Relaxed structures: Pb5CdSe3Te3

In Pb5CdSe3Te3, every Cd atom was replaced by Sn or Hg. Each began in the structure of Pb5CdSe3Te3, and the atoms and the lattice relaxed within its symmetry.

Pb5CdSe3Te3 (P3m1), relaxed in PBEsol0 (our DFT code):
{"group": "P3m1", "cell": {"a": 4.373, "c": 21.4}, "sites": [["Cd", "1a", 0, 0, 0.082], ["Pb", "1a", 0, 0, 0.5923], ["Pb", "1b", "1/3", "2/3", 0.2294], ["Pb", "1b", "1/3", "2/3", 0.7526], ["Pb", "1c", "2/3", "1/3", 0.4107], ["Pb", "1c", "2/3", "1/3", 0.9342], ["Se", "1b", "1/3", "2/3", 0.0148], ["Se", "1c", "2/3", "1/3", 0.1481], ["Se", "1c", "2/3", "1/3", 0.6719], ["Te", "1a", 0, 0, 0.3198], ["Te", "1a", 0, 0, 0.8431], ["Te", "1b", "1/3", "2/3", 0.5011]]}

Pb5CdSe3Te3 (P3m1), relaxed in LDA (CP2K):
{"group": "P3m1", "cell": {"a": 4.327, "c": 21.098}, "sites": [["Cd", "1a", 0, 0, 0.0819], ["Pb", "1a", 0, 0, 0.5928], ["Pb", "1b", "1/3", "2/3", 0.2303], ["Pb", "1b", "1/3", "2/3", 0.752], ["Pb", "1c", "2/3", "1/3", 0.4112], ["Pb", "1c", "2/3", "1/3", 0.9332], ["Se", "1b", "1/3", "2/3", 0.0135], ["Se", "1c", "2/3", "1/3", 0.1493], ["Se", "1c", "2/3", "1/3", 0.6715], ["Te", "1a", 0, 0, 0.3205], ["Te", "1a", 0, 0, 0.842], ["Te", "1b", "1/3", "2/3", 0.5017]]}

Pb5SnSe3Te3 (P3m1), relaxed in HSE06 (our DFT code):
{"group": "P3m1", "cell": {"a": 4.465, "c": 21.893}, "sites": [["Pb", "1a", 0, 0, 0.5916], ["Pb", "1b", "1/3", "2/3", 0.2352], ["Pb", "1b", "1/3", "2/3", 0.7489], ["Pb", "1c", "2/3", "1/3", 0.4134], ["Pb", "1c", "2/3", "1/3", 0.9276], ["Se", "1b", "1/3", "2/3", 0.0072], ["Se", "1c", "2/3", "1/3", 0.157], ["Se", "1c", "2/3", "1/3", 0.6708], ["Sn", "1a", 0, 0, 0.0815], ["Te", "1a", 0, 0, 0.3251], ["Te", "1a", 0, 0, 0.8388], ["Te", "1b", "1/3", "2/3", 0.5029]]}

Pb5SnSe3Te3 (P3m1), relaxed in PBEsol (our DFT code):
{"group": "P3m1", "cell": {"a": 4.416, "c": 21.649}, "sites": [["Pb", "1a", 0, 0, 0.5923], ["Pb", "1b", "1/3", "2/3", 0.2346], ["Pb", "1b", "1/3", "2/3", 0.7491], ["Pb", "1c", "2/3", "1/3", 0.4135], ["Pb", "1c", "2/3", "1/3", 0.9284], ["Se", "1b", "1/3", "2/3", 0.0075], ["Se", "1c", "2/3", "1/3", 0.1562], ["Se", "1c", "2/3", "1/3", 0.6708], ["Sn", "1a", 0, 0, 0.0814], ["Te", "1a", 0, 0, 0.3244], ["Te", "1a", 0, 0, 0.839], ["Te", "1b", "1/3", "2/3", 0.5029]]}

Pb5SnSe3Te3 (P3m1), relaxed in r2SCAN (our DFT code):
{"group": "P3m1", "cell": {"a": 4.476, "c": 21.928}, "sites": [["Pb", "1a", 0, 0, 0.592], ["Pb", "1b", "1/3", "2/3", 0.2349], ["Pb", "1b", "1/3", "2/3", 0.7491], ["Pb", "1c", "2/3", "1/3", 0.4135], ["Pb", "1c", "2/3", "1/3", 0.928], ["Se", "1b", "1/3", "2/3", 0.0073], ["Se", "1c", "2/3", "1/3", 0.1565], ["Se", "1c", "2/3", "1/3", 0.6708], ["Sn", "1a", 0, 0, 0.0815], ["Te", "1a", 0, 0, 0.3247], ["Te", "1a", 0, 0, 0.8389], ["Te", "1b", "1/3", "2/3", 0.5029]]}

Pb5HgSe3Te3 (P3m1), unstable to distortion according to a learned potential, relaxed in PBEsol (our DFT code):
{"group": "P3m1", "cell": {"a": 4.396, "c": 21.315}, "sites": [["Hg", "1a", 0, 0, 0.0818], ["Pb", "1a", 0, 0, 0.5926], ["Pb", "1b", "1/3", "2/3", 0.2287], ["Pb", "1b", "1/3", "2/3", 0.7527], ["Pb", "1c", "2/3", "1/3", 0.4103], ["Pb", "1c", "2/3", "1/3", 0.9347], ["Se", "1b", "1/3", "2/3", 0.0134], ["Se", "1c", "2/3", "1/3", 0.1498], ["Se", "1c", "2/3", "1/3", 0.6719], ["Te", "1a", 0, 0, 0.3198], ["Te", "1a", 0, 0, 0.8431], ["Te", "1b", "1/3", "2/3", 0.5013]]}

Pb5HgSe3Te3 (P3m1), unstable to distortion according to a learned potential, relaxed in r2SCAN (our DFT code):
{"group": "P3m1", "cell": {"a": 4.454, "c": 21.606}, "sites": [["Hg", "1a", 0, 0, 0.0821], ["Pb", "1a", 0, 0, 0.5925], ["Pb", "1b", "1/3", "2/3", 0.2292], ["Pb", "1b", "1/3", "2/3", 0.7527], ["Pb", "1c", "2/3", "1/3", 0.4106], ["Pb", "1c", "2/3", "1/3", 0.9345], ["Se", "1b", "1/3", "2/3", 0.0124], ["Se", "1c", "2/3", "1/3", 0.1505], ["Se", "1c", "2/3", "1/3", 0.6717], ["Te", "1a", 0, 0, 0.32], ["Te", "1a", 0, 0, 0.8427], ["Te", "1b", "1/3", "2/3", 0.5012]]}

Pb5HgSe3Te3 (P3m1), unstable to distortion according to a learned potential, relaxed in PBEsol0 (our DFT code):
{"group": "P3m1", "cell": {"a": 4.387, "c": 21.311}, "sites": [["Hg", "1a", 0, 0, 0.0843], ["Pb", "1a", 0, 0, 0.5934], ["Pb", "1b", "1/3", "2/3", 0.2298], ["Pb", "1b", "1/3", "2/3", 0.7539], ["Pb", "1c", "2/3", "1/3", 0.4115], ["Pb", "1c", "2/3", "1/3", 0.9359], ["Se", "1b", "1/3", "2/3", 0.0124], ["Se", "1c", "2/3", "1/3", 0.1477], ["Se", "1c", "2/3", "1/3", 0.6705], ["Te", "1a", 0, 0, 0.3183], ["Te", "1a", 0, 0, 0.8423], ["Te", "1b", "1/3", "2/3", 0.4998]]}

Pb5HgSe3Te3 (P3m1), unstable to distortion according to a learned potential, relaxed in LDA (CP2K):
{"group": "P3m1", "cell": {"a": 4.338, "c": 21.014}, "sites": [["Hg", "1a", 0, 0, 0.0819], ["Pb", "1a", 0, 0, 0.5928], ["Pb", "1b", "1/3", "2/3", 0.2296], ["Pb", "1b", "1/3", "2/3", 0.7523], ["Pb", "1c", "2/3", "1/3", 0.4108], ["Pb", "1c", "2/3", "1/3", 0.9338], ["Se", "1b", "1/3", "2/3", 0.0121], ["Se", "1c", "2/3", "1/3", 0.1508], ["Se", "1c", "2/3", "1/3", 0.6716], ["Te", "1a", 0, 0, 0.3205], ["Te", "1a", 0, 0, 0.8422], ["Te", "1b", "1/3", "2/3", 0.5017]]}
